Relaxed structures: Ni2MnSi

One point defect at a time was put into Ni2MnSi: Ni vacancy; Si-on-Ni antisite; Si vacancy. The perfect cell has 32 atoms. Its lattice was held, and the atoms relaxed.

A neutral Ni vacancy in Ni2MnSi (Fm-3m), 32-atom cell, spin-polarized, relaxed in PBEsol (VASP):
{"group": "F-43m", "cell": {"a": 11.239}, "sites": [["Mn", "16e", 0.1241, 0.1241, 0.1241], ["Mn", "16e", 0.1364, 0.1364, 0.6364], ["Ni", "4a", 0, 0, 0], ["Ni", "4b", 0, 0, 0.5], ["Ni", "4c", 0.25, 0.25, 0.25], ["Ni", "24f", 0, 0, 0.2555], ["Ni", "24g", 0.0055, 0.25, 0.25], ["Si", "16e", 0.1235, 0.1235, 0.3765], ["Si", "16e", 0.1247, 0.1247, 0.8753]]}

A neutral Si-on-Ni antisite in Ni2MnSi (Fm-3m), 32-atom cell, spin-polarized, relaxed in PBEsol (VASP):
{"group": "F-43m", "cell": {"a": 11.239}, "sites": [["Mn", "16e", 0.1262, 0.1262, 0.1262], ["Mn", "16e", 0.1264, 0.1264, 0.6264], ["Ni", "4a", 0, 0, 0], ["Ni", "4b", 0, 0, 0.5], ["Ni", "4c", 0.25, 0.25, 0.25], ["Ni", "24f", 0, 0, 0.2517], ["Ni", "24g", 0.0025, 0.25, 0.75], ["Si", "4d", 0.25, 0.25, 0.75], ["Si", "16e", 0.1188, 0.1188, 0.8812], ["Si", "16e", 0.1248, 0.1248, 0.3752]]}

A neutral Si vacancy in Ni2MnSi (Fm-3m), 32-atom cell, spin-polarized, relaxed in PBEsol (VASP):
{"group": "Fm-3m", "cell": {"a": 11.239}, "sites": [["Mn", "8c", 0.25, 0.25, 0.25], ["Mn", "24e", 0, 0, 0.2528], ["Ni", "32f", 0.1244, 0.1244, 0.1244], ["Ni", "32f", 0.1251, 0.1251, 0.3749], ["Si", "4a", 0, 0, 0], ["Si", "24d", 0, 0.25, 0.25]]}
